Trigonal AuCu2Sn3 from first principles

The starting structure is that of SnCu (P6_3/mmc), with 1/3 of the Cu replaced by Au in one ordered arrangement.

PBEsol: plane-wave DFT (GPAW), gave the structure
PET-OMat-S: machine-learned potential, relaxed for itself
LAK: meta-GGA DFT (VASP), relaxed for itself
PW91: plane-wave DFT (VASP), relaxed for itself

Computing times, on virtual CPUs of a shared server
Method | k-points | One run
PBEsol (GPAW) | 9×9×2 | 1.8 min on 6 CPUs
PW91 (VASP) | 9×9×2 | not given
LAK (VASP) | 9×9×2 | not given
PET-OMat-S | n/a | under 1 s on 1 CPU
One run is the wall time to compute the 12-atom cell from scratch, at fixed geometry with those k-points, plus any analysis of its bands, orbitals and charges, which differs between methods.

The density of states is a broadened average over interpolated bands, and can be 20% or more from the value at the Fermi level itself.

Formation energy (eV/atom): PBEsol gives −0.137, PET-OMat-S gives −0.094, PW91 gives −0.090
Volume per atom (Å³): PBEsol gives 19.65, PET-OMat-S gives 20.81, LAK gives 21.47, PW91 gives 20.84
Bulk modulus (GPa): PET-OMat-S gives 75
Density of states within 0.4 eV of E_F (states/eV per atom): PBEsol gives 0.32, LAK gives 0.33, PW91 gives 0.35

It has no band gap in PBEsol.

At 0 K, PET-OMat-S finds no imaginary vibration in a supercell of 48 atoms.

The crystal is trigonal (P-3m1). Its primitive cell in POSCAR format:
AuCu2Sn3
1.0
4.1872 0 0
-2.0936 3.6262 0
0 0 15.5269
Cu Sn Au
4 6 2
Direct
0 0 0.8416
0 0 0
0 0 0.1584
0 0 0.5
0.3333 0.6667 0.7638
0.6667 0.3333 0.9208
0.3333 0.6667 0.0792
0.6667 0.3333 0.2362
0.3333 0.6667 0.4222
0.6667 0.3333 0.5778
0 0 0.6707
0 0 0.3293